Relaxed structures: MgZnO2

One point defect at a time was put into MgZnO2: O vacancy (site 4 of 6); O vacancy (site 6 of 6). The perfect cell has 36 atoms. Its lattice was held, and the atoms relaxed.

A neutral O vacancy (site 4 of 6) in MgZnO2 (P3m1), 36-atom cell, relaxed in r2SCAN (VASP):
{"group": "P31m", "cell": {"a": 5.647, "c": 15.417}, "sites": [["Mg", "1a", 0, 0, 0.6646], ["Mg", "2b", "1/3", "2/3", 0.6605], ["Mg", "3c", 0, 0.3294, 0.1681], ["Mg", "3c", 0, 0.3342, 0.4942], ["O", "1a", 0, 0, 0.128], ["O", "1a", 0, 0, 0.7924], ["O", "2b", "1/3", "2/3", 0.1318], ["O", "2b", "1/3", "2/3", 0.4624], ["O", "2b", "1/3", "2/3", 0.7892], ["O", "3c", 0, 0.3257, 0.2967], ["O", "3c", 0, 0.3295, 0.6224], ["O", "3c", 0, 0.3352, 0.961], ["Zn", "1a", 0, 0, 0.3551], ["Zn", "1a", 0, 0, 0.9997], ["Zn", "2b", "1/3", "2/3", 0.0026], ["Zn", "2b", "1/3", "2/3", 0.3317], ["Zn", "3c", 0, 0.3357, 0.832]]}

A neutral O vacancy (site 4 of 6) in MgZnO2 (P3m1), 36-atom cell, relaxed in PBEsol (VASP):
{"group": "P31m", "cell": {"a": 5.655, "c": 15.417}, "sites": [["Mg", "1a", 0, 0, 0.6648], ["Mg", "2b", "1/3", "2/3", 0.6607], ["Mg", "3c", 0, 0.3299, 0.1677], ["Mg", "3c", 0, 0.3328, 0.4938], ["O", "1a", 0, 0, 0.128], ["O", "1a", 0, 0, 0.7931], ["O", "2b", "1/3", "2/3", 0.1313], ["O", "2b", "1/3", "2/3", 0.4622], ["O", "2b", "1/3", "2/3", 0.79], ["O", "3c", 0, 0.3261, 0.2969], ["O", "3c", 0, 0.3294, 0.6224], ["O", "3c", 0, 0.3349, 0.9613], ["Zn", "1a", 0, 0, 0.3538], ["Zn", "1a", 0, 0, 0.9999], ["Zn", "2b", "1/3", "2/3", 0.0024], ["Zn", "2b", "1/3", "2/3", 0.3321], ["Zn", "3c", 0, 0.3353, 0.8323]]}

A neutral O vacancy (site 6 of 6) in MgZnO2 (P3m1), 36-atom cell, relaxed in r2SCAN (VASP):
{"group": "P31m", "cell": {"a": 5.647, "c": 15.417}, "sites": [["Mg", "1a", 0, 0, 0.6614], ["Mg", "2b", "1/3", "2/3", 0.6679], ["Mg", "3c", 0, 0.3345, 0.1643], ["Mg", "3c", 0, 0.3346, 0.4983], ["O", "1a", 0, 0, 0.1305], ["O", "1a", 0, 0, 0.464], ["O", "2b", "1/3", "2/3", 0.128], ["O", "2b", "1/3", "2/3", 0.4628], ["O", "2b", "1/3", "2/3", 0.7961], ["O", "3c", 0, 0.3306, 0.9605], ["O", "3c", 0, 0.3332, 0.2936], ["O", "3c", 0, 0.3337, 0.6276], ["Zn", "1a", 0, 0, 0.002], ["Zn", "1a", 0, 0, 0.3338], ["Zn", "2b", "1/3", "2/3", 0.3332], ["Zn", "2b", "1/3", "2/3", 0.9974], ["Zn", "3c", 0, 0.2998, 0.831]]}

A neutral O vacancy (site 6 of 6) in MgZnO2 (P3m1), 36-atom cell, relaxed in PBEsol (VASP):
{"group": "P31m", "cell": {"a": 5.655, "c": 15.417}, "sites": [["Mg", "1a", 0, 0, 0.6628], ["Mg", "2b", "1/3", "2/3", 0.6681], ["Mg", "3c", 0, 0.3342, 0.4982], ["Mg", "3c", 0, 0.3346, 0.164], ["O", "1a", 0, 0, 0.1299], ["O", "1a", 0, 0, 0.4634], ["O", "2b", "1/3", "2/3", 0.1273], ["O", "2b", "1/3", "2/3", 0.4628], ["O", "2b", "1/3", "2/3", 0.7968], ["O", "3c", 0, 0.3306, 0.9603], ["O", "3c", 0, 0.3333, 0.6279], ["O", "3c", 0, 0.3335, 0.2939], ["Zn", "1a", 0, 0, 0.0016], ["Zn", "1a", 0, 0, 0.3336], ["Zn", "2b", "1/3", "2/3", 0.3336], ["Zn", "2b", "1/3", "2/3", 0.9971], ["Zn", "3c", 0, 0.3008, 0.8311]]}
